Relaxed structures: LiTlTiF6

Biaxial strain was applied to LiTlTiF6 in the (0001) plane. Positive strain is tensile. The atoms and the rest of the lattice relaxed, so that the only stress is the imposed one.

LiTlTiF6 (P312), relaxed in HSE06 (VASP):
{"group": "P312", "cell": {"a": 5.274, "c": 6.092}, "sites": [["F", "6l", 0.3576, 0.0636, 0.8241], ["Li", "1a", 0, 0, 0], ["Ti", "1e", "2/3", "1/3", 0], ["Tl", "1d", "1/3", "2/3", 0.5]]}

LiTlTiF6 (P312), relaxed in PBEsol (VASP):
{"group": "P312", "cell": {"a": 5.246, "c": 5.912}, "sites": [["F", "6l", 0.355, 0.0616, 0.818], ["Li", "1a", 0, 0, 0], ["Ti", "1e", "2/3", "1/3", 0], ["Tl", "1d", "1/3", "2/3", 0.5]]}

LiTlTiF6 (P312), relaxed in r2SCAN (VASP):
{"group": "P312", "cell": {"a": 5.2, "c": 6.006}, "sites": [["F", "6l", 0.352, 0.0586, 0.8209], ["Li", "1a", 0, 0, 0], ["Ti", "1e", "2/3", "1/3", 0], ["Tl", "1d", "1/3", "2/3", 0.5]]}

LiTlTiF6 (P312), -1.5% biaxial strain in the (0001) plane, relaxed in HSE06 (VASP):
{"group": "P312", "cell": {"a": 5.196, "c": 6.181}, "sites": [["F", "6l", 0.3547, 0.0589, 0.8262], ["Li", "1a", 0, 0, 0], ["Ti", "1e", "2/3", "1/3", 0], ["Tl", "1d", "1/3", "2/3", 0.5]]}

LiTlTiF6 (P312), -1.5% biaxial strain in the (0001) plane, relaxed in PBEsol (VASP):
{"group": "P312", "cell": {"a": 5.167, "c": 6.001}, "sites": [["F", "6l", 0.3522, 0.0571, 0.82], ["Li", "1a", 0, 0, 0], ["Ti", "1e", "2/3", "1/3", 0], ["Tl", "1d", "1/3", "2/3", 0.5]]}

LiTlTiF6 (P312), -1.5% biaxial strain in the (0001) plane, relaxed in r2SCAN (VASP):
{"group": "P312", "cell": {"a": 5.123, "c": 6.097}, "sites": [["F", "6l", 0.3494, 0.0536, 0.8231], ["Li", "1a", 0, 0, 0], ["Ti", "1e", "2/3", "1/3", 0], ["Tl", "1d", "1/3", "2/3", 0.5]]}

LiTlTiF6 (P312), +1.5% biaxial strain in the (0001) plane, relaxed in HSE06 (VASP):
{"group": "P312", "cell": {"a": 5.354, "c": 6.028}, "sites": [["F", "6l", 0.3607, 0.0672, 0.8229], ["Li", "1a", 0, 0, 0], ["Ti", "1e", "2/3", "1/3", 0], ["Tl", "1d", "1/3", "2/3", 0.5]]}

LiTlTiF6 (P312), +1.5% biaxial strain in the (0001) plane, relaxed in PBEsol (VASP):
{"group": "P312", "cell": {"a": 5.324, "c": 5.826}, "sites": [["F", "6l", 0.3579, 0.0657, 0.8159], ["Li", "1a", 0, 0, 0], ["Ti", "1e", "2/3", "1/3", 0], ["Tl", "1d", "1/3", "2/3", 0.5]]}

LiTlTiF6 (P312), +1.5% biaxial strain in the (0001) plane, relaxed in r2SCAN (VASP):
{"group": "P312", "cell": {"a": 5.279, "c": 5.918}, "sites": [["F", "6l", 0.3548, 0.0632, 0.8188], ["Li", "1a", 0, 0, 0], ["Ti", "1e", "2/3", "1/3", 0], ["Tl", "1d", "1/3", "2/3", 0.5]]}

LiTlTiF6 (P312), +3% biaxial strain in the (0001) plane, relaxed in HSE06 (VASP):
{"group": "P312", "cell": {"a": 5.433, "c": 5.95}, "sites": [["F", "6l", 0.3639, 0.0707, 0.8212], ["Li", "1a", 0, 0, 0], ["Ti", "1e", "2/3", "1/3", 0], ["Tl", "1d", "1/3", "2/3", 0.5]]}

LiTlTiF6 (P312), +3% biaxial strain in the (0001) plane, relaxed in PBEsol (VASP):
{"group": "P312", "cell": {"a": 5.403, "c": 5.737}, "sites": [["F", "6l", 0.3611, 0.0693, 0.8137], ["Li", "1a", 0, 0, 0], ["Ti", "1e", "2/3", "1/3", 0], ["Tl", "1d", "1/3", "2/3", 0.5]]}

LiTlTiF6 (P312), +3% biaxial strain in the (0001) plane, relaxed in r2SCAN (VASP):
{"group": "P312", "cell": {"a": 5.357, "c": 5.822}, "sites": [["F", "6l", 0.3576, 0.0674, 0.8163], ["Li", "1a", 0, 0, 0], ["Ti", "1e", "2/3", "1/3", 0], ["Tl", "1d", "1/3", "2/3", 0.5]]}

LiTlTiF6 (P312), +3% biaxial strain in the (0001) plane, other dimensions held, relaxed in HSE06 (VASP):
{"group": "P312", "cell": {"a": 5.433, "c": 6.095}, "sites": [["F", "6l", 0.3646, 0.0698, 0.8251], ["Li", "1a", 0, 0, 0], ["Ti", "1e", "2/3", "1/3", 0], ["Tl", "1d", "1/3", "2/3", 0.5]]}

LiTlTiF6 (P312), +3% biaxial strain in the (0001) plane, other dimensions held, relaxed in PBEsol (VASP):
{"group": "P312", "cell": {"a": 5.403, "c": 5.912}, "sites": [["F", "6l", 0.3621, 0.0675, 0.819], ["Li", "1a", 0, 0, 0], ["Ti", "1e", "2/3", "1/3", 0], ["Tl", "1d", "1/3", "2/3", 0.5]]}

LiTlTiF6 (P312), +3% biaxial strain in the (0001) plane, other dimensions held, relaxed in r2SCAN (VASP):
{"group": "P312", "cell": {"a": 5.357, "c": 6.009}, "sites": [["F", "6l", 0.3587, 0.0654, 0.8218], ["Li", "1a", 0, 0, 0], ["Ti", "1e", "2/3", "1/3", 0], ["Tl", "1d", "1/3", "2/3", 0.5]]}
